Relaxed structures: Mg4GaSn5

A uniaxial stress strained Mg4GaSn5 along [110]. Positive strain is tensile. The atoms and the rest of the lattice relaxed, so that the only stress is the imposed one.

Mg4GaSn5 (P4/mmm), relaxed in PBEsol (VASP):
{"group": "P4/mmm", "cell": {"a": 3.337, "c": 20.728}, "sites": [["Ga", "1a", 0, 0, 0], ["Mg", "2g", 0, 0, 0.1986], ["Mg", "2g", 0, 0, 0.3993], ["Sn", "1d", 0.5, 0.5, 0.5], ["Sn", "2h", 0.5, 0.5, 0.098], ["Sn", "2h", 0.5, 0.5, 0.2984]]}

Mg4GaSn5 (P4/mmm), relaxed in MS-PBEl (VASP):
{"group": "P4/mmm", "cell": {"a": 3.36, "c": 20.803}, "sites": [["Ga", "1a", 0, 0, 0], ["Mg", "2g", 0, 0, 0.1988], ["Mg", "2g", 0, 0, 0.3994], ["Sn", "1d", 0.5, 0.5, 0.5], ["Sn", "2h", 0.5, 0.5, 0.0983], ["Sn", "2h", 0.5, 0.5, 0.2986]]}

Mg4GaSn5 (P4/mmm), relaxed in r2SCAN+rVV10 (VASP):
{"group": "P4/mmm", "cell": {"a": 3.322, "c": 20.947}, "sites": [["Ga", "1a", 0, 0, 0], ["Mg", "2g", 0, 0, 0.199], ["Mg", "2g", 0, 0, 0.3996], ["Sn", "1d", 0.5, 0.5, 0.5], ["Sn", "2h", 0.5, 0.5, 0.0985], ["Sn", "2h", 0.5, 0.5, 0.2987]]}

Mg4GaSn5 (P4/mmm), +1% uniaxial strain along [110], relaxed in r2SCAN (VASP):
{"group": "Cmmm", "cell": {"a": 4.685, "b": 4.76, "c": 20.986}, "sites": [["Ga", "2a", 0, 0, 0], ["Mg", "4k", 0, 0, 0.1996], ["Mg", "4k", 0, 0, 0.3998], ["Sn", "2c", 0, 0.5, 0.5], ["Sn", "4l", 0, 0.5, 0.0995], ["Sn", "4l", 0, 0.5, 0.2991]]}

Mg4GaSn5 (P4/mmm), +1% uniaxial strain along [110], relaxed in PBEsol (VASP):
{"group": "Cmmm", "cell": {"a": 4.689, "b": 4.767, "c": 20.695}, "sites": [["Ga", "2a", 0, 0, 0], ["Mg", "4k", 0, 0, 0.1987], ["Mg", "4k", 0, 0, 0.3994], ["Sn", "2c", 0, 0.5, 0.5], ["Sn", "4l", 0, 0.5, 0.098], ["Sn", "4l", 0, 0.5, 0.2985]]}

Mg4GaSn5 (P4/mmm), +2% uniaxial strain along [110], relaxed in r2SCAN (VASP):
{"group": "Cmmm", "cell": {"a": 4.655, "b": 4.808, "c": 20.95}, "sites": [["Ga", "2a", 0, 0, 0], ["Mg", "4k", 0, 0, 0.1998], ["Mg", "4k", 0, 0, 0.3999], ["Sn", "2c", 0, 0.5, 0.5], ["Sn", "4l", 0, 0.5, 0.0995], ["Sn", "4l", 0, 0.5, 0.2992]]}

Mg4GaSn5 (P4/mmm), +2% uniaxial strain along [110], relaxed in PBEsol (VASP):
{"group": "Cmmm", "cell": {"a": 4.668, "b": 4.814, "c": 20.609}, "sites": [["Ga", "2a", 0, 0, 0], ["Mg", "4k", 0, 0, 0.199], ["Mg", "4k", 0, 0, 0.3998], ["Sn", "2c", 0, 0.5, 0.5], ["Sn", "4l", 0, 0.5, 0.0981], ["Sn", "4l", 0, 0.5, 0.2989]]}

Mg4GaSn5 (P4/mmm), +3% uniaxial strain along [110], relaxed in r2SCAN (VASP):
{"group": "Cmmm", "cell": {"a": 4.641, "b": 4.855, "c": 20.811}, "sites": [["Ga", "2a", 0, 0, 0], ["Mg", "4k", 0, 0, 0.2001], ["Mg", "4k", 0, 0, 0.4003], ["Sn", "2c", 0, 0.5, 0.5], ["Sn", "4l", 0, 0.5, 0.0996], ["Sn", "4l", 0, 0.5, 0.2995]]}

Mg4GaSn5 (P4/mmm), +3% uniaxial strain along [110], relaxed in PBEsol (VASP):
{"group": "Cmmm", "cell": {"a": 4.648, "b": 4.861, "c": 20.511}, "sites": [["Ga", "2a", 0, 0, 0], ["Mg", "4k", 0, 0, 0.1992], ["Mg", "4k", 0, 0, 0.3999], ["Sn", "2c", 0, 0.5, 0.5], ["Sn", "4l", 0, 0.5, 0.0981], ["Sn", "4l", 0, 0.5, 0.2991]]}

Mg4GaSn5 (P4/mmm), +3% uniaxial strain along [110], relaxed in MS-PBEl (VASP):
{"group": "Cmmm", "cell": {"a": 4.683, "b": 4.894, "c": 20.56}, "sites": [["Ga", "2a", 0, 0, 0], ["Mg", "4k", 0, 0, 0.1992], ["Mg", "4k", 0, 0, 0.3998], ["Sn", "2c", 0, 0.5, 0.5], ["Sn", "4l", 0, 0.5, 0.098], ["Sn", "4l", 0, 0.5, 0.299]]}

Mg4GaSn5 (P4/mmm), +3% uniaxial strain along [110], relaxed in r2SCAN+rVV10 (VASP):
{"group": "Cmmm", "cell": {"a": 4.544, "b": 4.839, "c": 21.091}, "sites": [["Ga", "2a", 0, 0, 0], ["Mg", "4k", 0, 0, 0.2001], ["Mg", "4k", 0, 0, 0.4], ["Sn", "2c", 0, 0.5, 0.5], ["Sn", "4l", 0, 0.5, 0.099], ["Sn", "4l", 0, 0.5, 0.2994]]}

Mg4GaSn5 (P4/mmm), +3% uniaxial strain along [110], other dimensions held, relaxed in r2SCAN (VASP):
{"group": "Cmmm", "cell": {"a": 4.713, "b": 4.855, "c": 21.032}, "sites": [["Ga", "2a", 0, 0, 0], ["Mg", "4k", 0, 0, 0.1998], ["Mg", "4k", 0, 0, 0.4], ["Sn", "2c", 0, 0.5, 0.5], ["Sn", "4l", 0, 0.5, 0.0998], ["Sn", "4l", 0, 0.5, 0.2993]]}

Mg4GaSn5 (P4/mmm), +3% uniaxial strain along [110], other dimensions held, relaxed in PBEsol (VASP):
{"group": "Cmmm", "cell": {"a": 4.72, "b": 4.861, "c": 20.725}, "sites": [["Ga", "2a", 0, 0, 0], ["Mg", "4k", 0, 0, 0.199], ["Mg", "4k", 0, 0, 0.3998], ["Sn", "2c", 0, 0.5, 0.5], ["Sn", "4l", 0, 0.5, 0.0981], ["Sn", "4l", 0, 0.5, 0.299]]}
